Computed properties of TiNbGaC (Pm)

This crystal was modelled from Ta2GaC (R3m) by making a 1 + 1 superlattice of Ta and Nb (11-20) planes (on the ordered crystal's own axes), then replacing Ta by Ti.

Method
We optimised the atoms and lattice with plane-wave r2SCAN in VASP, keeping the symmetry. For comparison we relaxed it with PBEsol (VASP) and the machine-learned potential PET-MAD-S 1.6.

Computing times, on virtual CPUs of a shared Intel Xeon server
Method | k-points | One run
r2SCAN (VASP) | 11×7×5 | not given
r2SCAN (GPAW) | 11×7×5 | 3.2 min on 8 CPUs
PBEsol (VASP) | 11×7×5 | not given
MVS (VASP) | 11×7×5 | not given
PET-MAD-S 1.6 | n/a | under 1 s on 1 CPU
One run is the wall time to compute the 8-atom cell from scratch, at fixed geometry with those k-points, plus any analysis of its bands, orbitals and charges, which differs between methods.

The formation energy's elemental references include diamond-cubic C. The density of states is a broadened average over interpolated bands, and can be 20% or more from the value at the Fermi level itself.

Structure
{"space_group": "Pm (No. 6)", "abc_angstrom": [5.337, 3.087, 7.031], "angles": [90, 104.79, 90], "sites": [["C", "1a", 0.6065, 0, 0.8233], ["C", "1b", 0.1079, 0.5, 0.8216], ["Ga", "1a", 0.454, 0, 0.3189], ["Ga", "1b", 0.9268, 0.5, 0.318], ["Nb", "1a", 0.9975, 0, 0.999], ["Ti", "1b", 0.4978, 0.5, 0.9947], ["Nb", "1a", 0.216, 0, 0.6398], ["Ti", "1b", 0.7143, 0.5, 0.6471]]}

Stability
At 0 K, PET-MAD-S 1.6 finds no imaginary vibration in a supercell of 32 atoms.

Properties
Property | r2SCAN | PBEsol | PET-MAD-S 1.6
Formation energy (eV/atom) | −0.755 | −0.723 | −0.765
Volume per atom (Å³) | 14.00 | 13.71 | 13.93
Bulk modulus (GPa) | n/a | n/a | 155
Density of states at E_F (states/eV per atom) | 0.41 | 0.42 | n/a

It has no band gap in r2SCAN, and the states at the Fermi level are mainly Ti d and Nb d.